Relaxed structures: In5GaAs3Sb3

In In5GaAs3Sb3, one In atom in 10 (site 5 of 5) was replaced by Si or Sn. All runs used one cell of 24 atoms, in which the atoms and the lattice relaxed.

In5GaAs3Sb3 (Pmm2), relaxed in BEEF-vdW (VASP):
{"group": "Pmm2", "cell": {"a": 4.516, "b": 4.524, "c": 19.197}, "sites": [["As", "1b", 0, 0.5, 0.4178], ["As", "1c", 0.5, 0, 0.2591], ["As", "1c", 0.5, 0, 0.9187], ["Ga", "1d", 0.5, 0.5, 0.4872], ["In", "1a", 0, 0, 0.3384], ["In", "1a", 0, 0, 0.6577], ["In", "1a", 0, 0, 0.9986], ["In", "1d", 0.5, 0.5, 0.1799], ["In", "1d", 0.5, 0.5, 0.8392], ["Sb", "1b", 0, 0.5, 0.089], ["Sb", "1b", 0, 0.5, 0.7481], ["Sb", "1c", 0.5, 0, 0.5664]]}

Si substituting for In (site 5 of 5) in In5GaAs3Sb3 (Pmm2), 1 in 10, relaxed in r2SCAN (VASP):
24
Lattice="-4.4162 4.4278 0 4.4162 4.4278 0 0 -4.4278 -18.5962" pbc="T T T"
As 0.043 -2.214 -17.161
As -0.043 2.214 -17.161
In 2.208 2.214 -15.69
In -2.208 2.214 -15.594
Sb -2.208 -0.029 -13.937
Sb 2.208 0.029 -13.937
In 0 0 -12.208
In 0 4.428 -12.208
Sb 0.021 -2.214 -10.492
Sb -0.021 2.214 -10.492
Ga 2.208 2.214 -9.023
Ga -2.208 2.214 -8.944
As 2.208 4.385 -7.71
As -2.208 4.471 -7.71
In 0 0 -6.222
In 0 4.428 -6.222
As -0.162 2.214 -4.693
As 0.162 6.642 -4.693
Si -2.208 2.214 -3.375
In 2.208 2.214 -3.397
Sb -2.208 4.299 -1.801
Sb 2.208 4.557 -1.801
In 0 0 -0.044
In 0 4.428 -0.044

Si substituting for In (site 5 of 5) in In5GaAs3Sb3 (Pmm2), 1 in 10, relaxed in PBEsol (VASP):
24
Lattice="-4.3998 4.4061 0 4.3998 4.4061 0 0 -4.4061 -18.5234" pbc="T T T"
As 0.047 -2.203 -17.088
As -0.047 2.203 -17.088
In 2.2 2.203 -15.635
In -2.2 2.203 -15.523
Sb -2.2 -0.035 -13.88
Sb 2.2 0.035 -13.88
In 0 0 -12.164
In 0 4.406 -12.164
Sb 0.023 -2.203 -10.454
Sb -0.023 2.203 -10.454
Ga 2.2 2.203 -8.997
Ga -2.2 2.203 -8.914
As -2.2 4.448 -7.686
As 2.2 4.365 -7.686
In 0 0 -6.2
In 0 4.406 -6.2
As -0.154 2.203 -4.676
As 0.154 6.609 -4.676
Si -2.2 2.203 -3.361
In 2.2 2.203 -3.376
Sb -2.2 4.279 -1.787
Sb 2.2 4.533 -1.787
In 0 0 -0.041
In 0 4.406 -0.041

Si substituting for In (site 5 of 5) in In5GaAs3Sb3 (Pmm2), 1 in 10, relaxed in BEEF-vdW (VASP):
24
Lattice="-4.498 4.5093 0 4.498 4.5093 0 0 -4.5093 -19.0113" pbc="T T T"
As 0.049 -2.255 -17.544
As -0.049 2.255 -17.544
In 2.249 2.255 -16.044
In -2.249 2.255 -15.936
Sb -2.249 -0.032 -14.25
Sb 2.249 0.032 -14.25
In 0 0 -12.489
In 0 4.509 -12.489
Sb 0.018 -2.255 -10.737
Sb -0.018 2.255 -10.737
Ga -2.249 2.255 -9.162
Ga 2.249 2.255 -9.233
As 2.249 4.464 -7.879
As -2.249 4.555 -7.879
In 0 0 -6.353
In 0 4.509 -6.353
As -0.177 2.255 -4.787
As 0.177 6.764 -4.787
In 2.249 2.255 -3.451
Si -2.249 2.255 -3.439
Sb -2.249 4.364 -1.841
Sb 2.249 4.655 -1.841
In 0 0 -0.049
In 0 4.509 -0.049

Sn substituting for In (site 5 of 5) in In5GaAs3Sb3 (Pmm2), 1 in 10, relaxed in r2SCAN (VASP):
24
Lattice="-4.4489 4.4575 0 4.4489 4.4575 0 0 -4.4575 -18.8151" pbc="T T T"
In 0 0 -18.743
In 0 4.458 -18.743
As 0.009 -2.229 -17.275
As -0.009 2.229 -17.275
In -2.224 2.229 -15.758
In 2.224 2.229 -15.776
Sb -2.224 -0.005 -14.072
Sb 2.224 0.005 -14.072
In 0 0 -12.356
In 0 4.458 -12.356
Sb 0.002 -2.229 -10.65
Sb -0.002 2.229 -10.65
Ga -2.224 2.229 -9.15
Ga 2.224 2.229 -9.157
As -2.224 4.461 -7.888
As 2.224 4.454 -7.888
In 0 0 -6.415
In 0 4.458 -6.415
As 0.012 2.229 -4.9
As -0.012 6.686 -4.9
Sn -2.224 2.229 -3.408
In 2.224 2.229 -3.413
Sb 2.224 4.446 -1.669
Sb -2.224 4.469 -1.669

Sn substituting for In (site 5 of 5) in In5GaAs3Sb3 (Pmm2), 1 in 10, relaxed in PBEsol (VASP):
24
Lattice="-4.4326 4.4351 0 4.4326 4.4351 0 0 -4.4351 -18.7343" pbc="T T T"
In 0 0 -18.661
In 0 4.435 -18.661
As 0.01 -2.218 -17.195
As -0.01 2.218 -17.195
In -2.216 2.218 -15.687
In 2.216 2.218 -15.71
Sb -2.216 -0.007 -14.009
Sb 2.216 0.007 -14.009
In 0 0 -12.305
In 0 4.435 -12.305
Sb 0.004 -2.218 -10.606
Sb -0.004 2.218 -10.606
Ga -2.216 2.218 -9.114
Ga 2.216 2.218 -9.127
As -2.216 4.441 -7.859
As 2.216 4.429 -7.859
In 0 0 -6.389
In 0 4.435 -6.389
As 0.009 2.218 -4.88
As -0.009 6.653 -4.88
Sn -2.216 2.218 -3.386
In 2.216 2.218 -3.4
Sb 2.216 4.418 -1.656
Sb -2.216 4.452 -1.656

Sn substituting for In (site 5 of 5) in In5GaAs3Sb3 (Pmm2), 1 in 10, relaxed in BEEF-vdW (VASP):
24
Lattice="-4.5295 4.5416 0 4.5295 4.5416 0 0 -4.5416 -19.2182" pbc="T T T"
In 0 0 -19.144
In 0 4.542 -19.144
As 0.01 -2.271 -17.641
As -0.01 2.271 -17.641
In -2.265 2.271 -16.091
In 2.265 2.271 -16.112
Sb -2.265 -0.006 -14.374
Sb 2.265 0.006 -14.374
In 0 0 -12.627
In 0 4.542 -12.627
Sb 0.004 -2.271 -10.889
Sb -0.004 2.271 -10.889
Ga -2.265 2.271 -9.356
Ga 2.265 2.271 -9.369
As -2.265 4.549 -8.058
As 2.265 4.534 -8.058
In 0 0 -6.548
In 0 4.542 -6.548
As 0.002 2.271 -5.001
As -0.002 6.812 -5.001
Sn -2.265 2.271 -3.461
In 2.265 2.271 -3.482
Sb 2.265 4.526 -1.7
Sb -2.265 4.557 -1.7
